Monoclinic Y5Ga4 from first principles

This crystal was built from La5Si4 (C2/m) by replacing Si by Ga, then replacing La by Y.

The geometry is from r2SCAN (our DFT code, 500 eV cutoff) under symmetry constraints. Single-point runs followed with the hybrid HSE06 (our DFT code) and MGGAC (VASP). Values from PBEsol (VASP) follow a separate relaxation.

Computing times, on virtual CPUs of a shared AMD EPYC server
Method | k-points | One run
r2SCAN (our DFT code) | 8×8×4 | 98 s on 1 CPU
r2SCAN (VASP) | 8×8×4 | not given
PBEsol (VASP) | 8×8×4 | not given
MGGAC (VASP) | 8×8×4 | not given
rSCAN (VASP) | 8×8×4 | not given
HSE06 (our DFT code) | 8×8×4 | 60 s on 8 CPUs
One run is the wall time to compute the 9-atom cell from scratch, at fixed geometry with those k-points, plus any analysis of its bands, orbitals and charges, which differs between methods.

HSE06 tends to make a metal's bands too wide and its moments too large, so a GGA is often nearer to measurement. MGGAC is a meta-GGA whose exchange comes from a model hole and depends on the kinetic energy density alone. The density of states is a broadened average over interpolated bands, and can be 20% or more from the value at the Fermi level itself.

Formation energy (eV/atom): r2SCAN gives −0.693, PBEsol gives −0.623
Volume per atom (Å³): r2SCAN gives 24.78, PBEsol gives 23.89
Density of states at E_F (states/eV per atom): r2SCAN gives 0.64, HSE06 gives 0.50, PBEsol gives 0.74, MGGAC gives 0.58

It has no band gap in r2SCAN, and the states at the Fermi level are mainly Y d. It has none in HSE06 either. The machine-learned potential PET-OMAD-S has no result, as it relaxes the parent to another structure.

The crystal is monoclinic (C2/m). Its primitive cell in extended XYZ format, in Å:
9
Lattice="5.4523 -2.2095 -0.019 5.4523 2.2095 -0.019 -3.7919 0 9.2703" pbc="T T T"
Ga 2.707 0 3.604
Ga 4.406 0 5.629
Ga 4.274 0 1.539
Ga 2.839 0 7.694
Y 0 0 0
Y -0.382 0 3.624
Y 7.494 0 5.608
Y -0.483 0 7.63
Y 7.596 0 1.602